Relaxed structures: Bi2InSbTe6

Films of Bi2InSbTe6 with (010) faces were cut to different thicknesses. Each has the bulk's composition, and bare surfaces. Indices refer to the conventional cell of the ordered crystal (Imm2). The in-plane lattice was held at the bulk's, and all atoms relaxed.

The (010) surface of Bi2InSbTe6 (Imm2), 6.3 Å film, relaxed in PBEsol:
20
Lattice="22.4579 0 0 0 4.4222 0 0 0 16.1687" pbc="T T F"
Te 11.219 0 6.234
Te 0.155 2.211 6.327
Te 18.024 2.211 6.35
Te 9.048 2.211 6.539
Te 13.293 2.211 6.554
Sb 2.072 0 6.699
Bi 15.702 0 6.67
Bi 20.248 0 6.743
Te 4.522 2.211 6.665
In 6.778 0 6.814
Bi 9.019 2.211 9.426
In 18.007 2.211 9.355
Te 15.751 0 9.504
Bi 4.473 2.211 9.498
Sb 13.301 2.211 9.469
Te 2.064 0 9.615
Te 20.277 0 9.63
Te 6.795 0 9.819
Te 11.384 0 9.842
Te 22.448 2.211 9.935

The (010) surface of Bi2InSbTe6 (Imm2), 9.5 Å film, relaxed in PBEsol:
30
Lattice="22.4579 0 0 0 4.4222 0 0 0 19.3375" pbc="T T F"
Te 4.443 2.211 6.54
Te 8.795 2.211 6.544
Te 18.028 2.211 6.542
Sb 2.316 0 6.62
In 6.77 0 6.631
Bi 15.672 0 6.577
Bi 20.16 0 6.58
Te 13.544 2.211 6.633
Te 11.187 0 6.701
Te 0.087 2.211 6.724
Te 2.293 0 9.669
Te 6.759 0 9.669
Te 11.292 0 9.669
Te 15.755 0 9.669
Te 20.037 0 9.669
Te 0.012 2.211 9.669
Bi 4.466 2.211 9.669
Bi 8.954 2.211 9.669
Sb 13.597 2.211 9.669
In 18.014 2.211 9.669
Te 11.187 0 12.637
Te 0.087 2.211 12.614
Sb 2.316 0 12.718
In 6.77 0 12.706
Te 13.544 2.211 12.705
Bi 15.672 0 12.76
Bi 20.16 0 12.758
Te 4.443 2.211 12.797
Te 8.795 2.211 12.794
Te 18.028 2.211 12.795

The (010) surface of Bi2InSbTe6 (Imm2), 12.7 Å film, relaxed in PBEsol (doubtful: the cells may differ in a second way, such as a distortion that only some of them made, so their differences needn't come from the stated change):
40
Lattice="22.4579 0 0 0 4.4222 0 0 0 22.5062" pbc="T T F"
Te 10.939 0 5.722
Bi 15.761 0 5.815
Te 13.588 2.211 6.021
Te 18.044 2.211 6.082
Te 8.561 2.211 6.309
Bi 20.558 0 6.54
Te 0.176 2.211 6.706
Te 4.525 2.211 7.022
Sb 2.474 0 7.242
In 6.945 0 7.199
Te 11.237 0 8.484
Sb 13.322 2.211 8.878
In 17.629 2.211 8.962
Te 15.5 0 9.071
Te 19.539 0 9.291
Te 2.464 0 10.12
Te 6.896 0 10.184
Bi 4.628 2.211 10.224
Bi 9.459 2.211 10.401
Te 22.331 2.211 10.864
Te 11.102 0 11.642
Bi 20.688 0 12.105
Bi 15.857 0 12.282
Te 18.125 2.211 12.322
Te 13.693 2.211 12.386
Te 8.31 2.211 13.215
Te 4.271 2.211 13.435
In 6.4 0 13.544
Sb 2.094 0 13.628
Te 0.008 2.211 14.022
Sb 13.703 2.211 15.264
In 18.174 2.211 15.307
Te 15.754 0 15.484
Te 11.405 0 15.8
Bi 9.329 2.211 15.966
Te 19.79 0 16.198
Te 6.815 0 16.424
Te 2.359 0 16.485
Bi 4.533 2.211 16.691
Te 22.168 2.211 16.785
